Relaxed structures: Cu4Zn2Sn2SeS3Te4

In Cu4Zn2Sn2SeS3Te4, a fraction x of the Sn atoms was replaced by Ge. Every composition used one cell of 16 atoms with 2 of these sites, and the atoms and the lattice relaxed.

Cu4Zn2SnGeSeS3Te4 (Cm), relaxed in PBEsol (VASP):
{"group": "Cm", "cell": {"a": 11.4, "b": 8.15, "c": 8.023, "beta": 90.02}, "sites": [["Cu", "4b", 0.0033, 0.2333, 0.256], ["Cu", "4b", 0.0139, 0.2467, 0.7457], ["Ge", "2a", 0.2285, 0, 0.497], ["S", "2a", 0.1015, 0.5, 0.7446], ["S", "2a", 0.1083, 0, 0.7373], ["S", "2a", 0.1086, 0, 0.255], ["Se", "2a", 0.0969, 0.5, 0.258], ["Sn", "2a", 0.2306, 0.5, 0.9951], ["Te", "4b", 0.367, 0.2545, 0.5044], ["Te", "4b", 0.3777, 0.2355, 0.9975], ["Zn", "2a", 0.2203, 0, 0.997], ["Zn", "2a", 0.2214, 0.5, 0.5086]]}

Cu4Zn2Ge2SeS3Te4 (Cm), relaxed in PBEsol (VASP):
{"group": "Cm", "cell": {"a": 11.285, "b": 8.09, "c": 7.938, "beta": 90.1}, "sites": [["Cu", "4b", 0.0043, 0.2362, 0.2505], ["Cu", "4b", 0.0143, 0.2495, 0.7505], ["Ge", "2a", 0.2286, 0, 0.4979], ["Ge", "2a", 0.2302, 0.5, 0.9943], ["S", "2a", 0.1065, 0.5, 0.7593], ["S", "2a", 0.1074, 0, 0.7386], ["S", "2a", 0.1083, 0, 0.2554], ["Se", "2a", 0.1022, 0.5, 0.2445], ["Te", "4b", 0.3694, 0.2534, 0.5036], ["Te", "4b", 0.3697, 0.2467, 0.9968], ["Zn", "2a", 0.2199, 0, 0.9973], ["Zn", "2a", 0.2215, 0.5, 0.5098]]}
